Relaxed structures: K2TiWN4

In K2TiWN4, a fraction x of the K atoms was replaced by Na. Every composition used one cell of 8 atoms with 2 of these sites, and the atoms and the lattice relaxed.

K2TiWN4 (I-4), relaxed in HSE06 (our DFT code):
{"group": "I-4", "cell": {"a": 5.749, "c": 8.436}, "sites": [["K", "2a", 0, 0, 0], ["K", "2d", 0, 0.5, 0.75], ["N", "8g", 0.1009, 0.2541, 0.3741], ["Ti", "2b", 0, 0, 0.5], ["W", "2c", 0, 0.5, 0.25]]}

K2TiWN4 (I-4), relaxed in r2SCAN-L (VASP):
{"group": "I-4", "cell": {"a": 5.747, "c": 8.415}, "sites": [["K", "2a", 0, 0, 0], ["K", "2d", 0, 0.5, 0.75], ["N", "8g", 0.1093, 0.2539, 0.3746], ["Ti", "2b", 0, 0, 0.5], ["W", "2c", 0, 0.5, 0.25]]}

KNaTiWN4 (I-4), relaxed in PBEsol (our DFT code):
{"group": "I-4", "cell": {"a": 5.534, "c": 8.326}, "sites": [["K", "2d", 0, 0.5, 0.75], ["N", "8g", 0.1328, 0.2598, 0.3788], ["Na", "2a", 0, 0, 0], ["Ti", "2b", 0, 0, 0.5], ["W", "2c", 0, 0.5, 0.25]]}

KNaTiWN4 (I-4), relaxed in r2SCAN (our DFT code):
{"group": "I-4", "cell": {"a": 5.565, "c": 8.305}, "sites": [["K", "2d", 0, 0.5, 0.75], ["N", "8g", 0.1312, 0.2607, 0.3789], ["Na", "2a", 0, 0, 0], ["Ti", "2b", 0, 0, 0.5], ["W", "2c", 0, 0.5, 0.25]]}

KNaTiWN4 (I-4), relaxed in r2SCAN-L (VASP):
{"group": "I-4", "cell": {"a": 5.551, "c": 8.327}, "sites": [["K", "2d", 0, 0.5, 0.75], ["N", "8g", 0.1353, 0.2607, 0.3798], ["Na", "2a", 0, 0, 0], ["Ti", "2b", 0, 0, 0.5], ["W", "2c", 0, 0.5, 0.25]]}

Na2TiWN4 (I-4), relaxed in HSE06 (our DFT code):
{"group": "I-4", "cell": {"a": 5.258, "c": 8.541}, "sites": [["N", "8g", 0.1541, 0.2542, 0.3734], ["Na", "2a", 0, 0, 0], ["Na", "2d", 0, 0.5, 0.75], ["Ti", "2b", 0, 0, 0.5], ["W", "2c", 0, 0.5, 0.25]]}
